Relaxed structures: ScPb2BiO6

One point defect at a time was put into ScPb2BiO6: Pb vacancy; Sc-on-Pb antisite; Bi vacancy. The perfect cell has 40 atoms. Its lattice was held, and the atoms relaxed.

ScPb2BiO6 (P21/c), relaxed in PBEsol:
{"group": "P2_1/c", "cell": {"a": 5.801, "b": 5.835, "c": 10.065, "beta": 125.13}, "sites": [["Bi", "2a", 0, 0, 0], ["O", "4e", 0.1774, 0.515, 0.7506], ["O", "4e", 0.2495, 0.2122, 0.5373], ["O", "4e", 0.3258, 0.7144, 0.5381], ["Pb", "4e", 0.2557, 0.5276, 0.2499], ["Sc", "2d", 0.5, 0, 0.5]]}

A neutral Pb vacancy in ScPb2BiO6 (P21/c), 40-atom cell, relaxed in PBEsol:
39
Lattice="-5.8014 5.835 -0.0008 -5.8014 -5.835 -0.0008 0.0088 0 8.232" pbc="T T T"
Sc -2.955 -2.956 0.018
Bi -5.772 -0.069 0.023
Sc -8.683 -2.895 0.053
O -4.009 -1.198 0.155
O -4.371 -4.343 0.278
O -4.529 1.624 0.286
O -9.946 -1.28 0.437
Pb -2.869 0.271 1.943
O -0.503 -0.232 2.046
O -8.211 2.875 2.049
Pb -5.698 2.971 2.001
O -8.488 -3.05 2.075
Pb -8.851 0.127 2.054
O -6.223 0.088 2.052
O -9.938 -1.184 3.778
O -4.503 -4.227 3.892
O -4.02 -1.147 3.966
Sc -5.781 -0.123 4.019
O -4.72 1.77 3.992
Sc -5.796 -5.815 4.086
Bi -2.903 -2.911 4.08
Bi -2.946 2.943 4.134
O -1.682 1.305 4.486
O -7.171 -1.556 4.581
O -7.341 1.339 4.618
O -6.887 4.04 4.635
Pb -5.76 -3.175 6.065
Pb -5.906 2.522 6.074
O -3.344 -2.838 6.165
Pb -2.883 -0.23 6.175
Pb -8.653 -0.094 6.167
O -11.251 0.226 6.153
O -5.326 0.275 6.157
O -3.697 3.049 6.214
O -7.26 1.4 7.672
O -6.814 3.982 7.698
O -7.156 -1.553 7.788
O -1.699 1.186 8.041
Bi -5.778 5.804 8.215

A neutral Pb vacancy in ScPb2BiO6 (P21/c), 40-atom cell, relaxed in r2SCAN:
39
Lattice="-5.8323 5.8449 -0.0003 -5.8323 -5.8449 -0.0003 0.0081 0 8.2467" pbc="T T T"
Sc -2.973 -2.962 0.027
Sc -8.73 -2.902 0.042
Bi -5.797 -0.068 0.026
O -4.06 -1.216 0.13
O -4.383 -4.373 0.27
O -4.54 1.606 0.303
O -10.028 -1.298 0.431
Pb -2.857 0.287 1.943
O -0.485 -0.21 2.042
Pb -8.886 0.047 2.032
O -6.234 0.081 2.049
Pb -5.725 2.949 2.002
O -8.537 -3.034 2.085
O -8.27 2.893 2.068
O -10.008 -1.205 3.772
O -4.538 -4.209 3.958
O -4.058 -1.181 4.015
Sc -5.806 -0.119 4.027
O -4.716 1.761 3.976
Sc -5.828 -5.833 4.09
Bi -2.914 -2.92 4.085
Bi -2.967 2.949 4.143
O -1.702 1.314 4.471
O -7.249 -1.542 4.575
O -7.369 1.36 4.624
O -6.93 4.045 4.647
Pb -5.731 -3.194 6.032
Pb -5.956 2.539 6.093
O -3.327 -2.866 6.172
Pb -2.913 -0.22 6.181
Pb -8.674 -0.073 6.184
O -11.329 0.243 6.176
O -5.372 0.294 6.177
O -3.741 3.038 6.215
O -7.273 1.418 7.701
O -6.854 4.015 7.703
O -7.234 -1.498 7.837
O -1.706 1.18 8.083
Bi -5.81 5.821 8.229

A neutral Sc-on-Pb antisite in ScPb2BiO6 (P21/c), 40-atom cell, relaxed in PBEsol:
40
Lattice="-5.8014 5.835 -0.0008 -5.8014 -5.835 -0.0008 0.0088 0 8.232" pbc="T T T"
Sc -8.632 -2.914 0.044
Sc -2.935 -2.919 0.027
Bi -5.792 -5.766 0.068
O -9.93 -1.266 0.31
O -4.466 1.598 0.397
O -4.787 -3.96 0.573
O -4.344 -1.418 0.578
O -7.725 -2.97 1.982
O -8.255 2.878 2.04
O -6.282 -0.388 2.058
O -0.477 -0.245 2.091
Pb -3.014 0.092 2.07
Pb -8.678 0.19 2.092
Pb -5.846 3.165 2.111
Sc -5.616 -2.518 2.153
O -4.292 -1.343 3.546
O -4.794 -3.993 3.55
O -4.516 1.588 3.677
O -9.904 -1.203 3.752
Bi -8.62 -2.933 4.033
Sc -5.783 -5.791 4.087
Bi -2.942 -2.94 4.133
Sc -5.81 0.034 4.143
O -7.564 1.124 4.262
O -6.873 -1.733 4.395
O -6.984 4.122 4.423
O -1.666 1.142 4.508
Pb -5.886 -3.048 6.184
O -3.385 -2.902 6.223
Pb -8.649 -0.268 6.207
Pb -2.767 -0.089 6.191
O -11.123 -0.001 6.19
O -5.349 0.13 6.173
Pb -5.761 2.972 6.237
O -3.292 3.053 6.178
O -7.072 -1.611 7.764
O -1.665 1.265 7.786
O -7.113 4.24 7.899
O -7.496 1.261 8.014
Bi -5.807 0.023 8.224

A neutral Bi vacancy in ScPb2BiO6 (P21/c), 40-atom cell, relaxed in PBEsol:
39
Lattice="-5.8014 5.835 -0.0008 -5.8014 -5.835 -0.0008 0.0088 0 8.232" pbc="T T T"
Bi -5.821 5.789 0.026
O -4.027 -1.142 0.126
Sc -3.016 2.882 0.061
O -4.808 1.792 0.187
O -4.653 -4.051 0.318
O -9.988 -1.339 0.633
O -8.205 2.664 1.927
O -8.242 -3.206 2.019
Pb -5.864 -2.825 1.955
O -6.263 -0.056 1.992
Pb -8.721 0.053 2.118
Pb -5.616 3.082 2.209
O -0.766 0.297 2.271
Pb -2.783 0.83 3.021
O -3.892 -1.011 3.499
O -4.663 -4.006 3.825
O -4.637 1.674 3.776
O -9.901 -1.038 3.868
Bi -2.879 -2.879 3.994
Sc -5.733 -0.05 3.984
Sc -11.539 0.002 4.203
O -6.851 3.963 4.231
O -7.651 1.107 4.445
O -6.938 -1.425 4.734
O -1.838 0.736 4.96
Pb -8.668 -0.488 5.662
Pb -5.413 2.757 5.923
O -3.435 -2.465 6.007
Pb -6.247 -3.126 6.101
O -5.009 0.2 6.097
O -10.785 -0.039 6.204
O -8.976 -2.477 6.336
Pb -2.919 -0.378 6.552
O -7.686 0.918 7.498
O -7.18 4.152 7.582
O -1.893 1.166 7.696
O -6.892 -1.837 8.04
Bi -5.83 -0.013 8.147
Sc -8.703 2.746 8.172

A neutral Bi vacancy in ScPb2BiO6 (P21/c), 40-atom cell, relaxed in r2SCAN:
39
Lattice="-5.8323 5.8449 -0.0003 -5.8323 -5.8449 -0.0003 0.0081 0 8.2467" pbc="T T T"
Bi -5.842 5.798 0.012
O -4.063 -1.142 0.122
Sc -3.034 2.887 0.061
O -4.814 1.774 0.162
O -4.673 -4.075 0.336
O -10.061 -1.343 0.627
O -8.271 2.661 1.948
O -8.313 -3.221 2.026
Pb -5.896 -2.871 1.97
O -6.268 -0.005 1.99
Pb -8.758 0.018 2.117
Pb -5.663 3.046 2.195
O -0.776 0.341 2.29
Pb -2.803 0.83 3.032
O -3.898 -1.009 3.511
O -4.667 -4.004 3.843
O -4.656 1.677 3.789
O -9.959 -1.03 3.878
Bi -2.892 -2.88 4.005
Sc -5.757 -0.054 3.994
Sc -11.61 -0.003 4.216
O -6.894 3.961 4.218
O -7.699 1.12 4.469
O -6.995 -1.426 4.715
O -1.864 0.723 4.97
Pb -8.72 -0.481 5.651
Pb -5.419 2.754 5.915
O -3.414 -2.457 6.011
Pb -6.319 -3.107 6.104
O -5.039 0.173 6.113
O -10.834 -0.042 6.222
O -9.007 -2.465 6.341
Pb -2.942 -0.374 6.582
O -7.704 0.925 7.527
O -7.227 4.179 7.621
O -1.906 1.168 7.706
O -6.93 -1.823 8.062
Bi -5.861 -0.012 8.167
Sc -8.75 2.753 8.191
